Relaxed structures: FeNiB2

Films of FeNiB2 with (010) faces were cut to different thicknesses. Each has the bulk's composition, and bare surfaces. Indices refer to the conventional cell of the ordered crystal (Amm2). The in-plane lattice was held at the bulk's, and all atoms relaxed.

The (010) surface of FeNiB2 (Amm2), 8.8 Å film, spin-polarized, relaxed in PBE (VASP):
24
Lattice="7.3478 0 0 0 2.995 0 0 0 20.3105" pbc="T T F"
B 6.915 1.497 6.546
B 0.437 0 6.624
Fe 4.846 1.497 6.579
Ni 2.551 0 6.65
B 4.222 0 7.897
B 3.151 1.497 7.883
Fe 1.021 1.497 7.979
Ni 6.29 0 8.056
Ni 2.613 0 9.403
Fe 4.697 1.497 9.425
B 0.522 0 9.465
B 6.821 1.497 9.467
B 4.196 0 10.846
B 3.147 1.497 10.843
Ni 6.287 0 10.908
Fe 1.024 1.497 10.885
Ni 2.616 0 12.254
Fe 4.695 1.497 12.332
B 0.548 0 12.413
B 6.825 1.497 12.427
B 4.111 0 13.687
Ni 6.225 0 13.66
Fe 1.172 1.497 13.731
B 3.241 1.497 13.764
